Tetragonal LiAgSn2Te2F2 from first principles

LiAgSn2Te2F2 was derived from AgPbTeF (P4/nmm) by replacing 50% of the Ag by Li in an ordered pattern, then replacing Pb by Sn.

Method
VASP relaxed the cell in PBEsol, with PBE PAW potentials (Li_sv, F, Ag, Sn_d, Te), a 520 eV cutoff, Gaussian smearing of 0.02 eV. A copy was also relaxed with the hybrid HSE06 (VASP) and the machine-learned potential PET-MAD-S 1.6.

Computing times, on virtual CPUs of a shared Intel Xeon server
Method | k-points | One run
PBEsol (VASP) | 6×6×3 | 2.2 min on 1 CPU
r2SCAN (VASP) | 6×6×3 | 3.4 min on 2 CPUs
HSE06 (VASP) | 4×4×2 | 3.3 min on 16 CPUs
PET-MAD-S 1.6 | n/a | under 1 s on 1 CPU
One run is the wall time to compute the 8-atom cell from scratch, at fixed geometry with those k-points, plus any analysis of its bands, orbitals and charges, which differs between methods. Semilocal runs correct the energies, forces and stresses of HSE06 (VASP) for a coarse k-mesh, and a single run's time leaves them out.

A machine-learned potential finds that this structure, once disturbed, distorts and gains at least 23 meV per atom. Spin-orbit coupling is left out of the properties listed below, though the crystal holds Te. The HSE06 k-mesh is coarse, which can put its gap about 0.05 eV off.

Structure
data_LiAgSn2Te2F2
_symmetry_space_group_name_H-M 'P-4m2'
_symmetry_Int_Tables_number 115
_cell_length_a 4.178
_cell_length_b 4.178
_cell_length_c 9.523
_cell_angle_alpha 90
_cell_angle_beta 90
_cell_angle_gamma 90
loop_
_atom_site_label
_atom_site_fract_x
_atom_site_fract_y
_atom_site_fract_z
F1 0 0 0.5
F2 0.5 0.5 0.5
Ag1 0 0 0
Li1 0.5 0.5 0
Te1 0.5 0 0.1967
Sn1 0 0.5 0.3524

Properties
Band gap (eV): PBEsol gives 0.44, HSE06 gives 1.15
Formation energy (eV/atom): PBEsol gives −1.055, HSE06 gives −1.080, PET-MAD-S 1.6 gives −1.126
Volume per atom (Å³): PBEsol gives 20.78, HSE06 gives 21.61, PET-MAD-S 1.6 gives 21.44
Harmonic-mean electron mass (m_e): PBEsol gives 0.234

In PBEsol the gap is indirect; the conduction edge is mainly Sn p and Ag s. LMBJ in the program VASP has no result, as it failed a test of convergence.

Stability
At 0 K, PBEsol finds it unstable, with imaginary vibration at the zone centre (down to 64i cm⁻¹).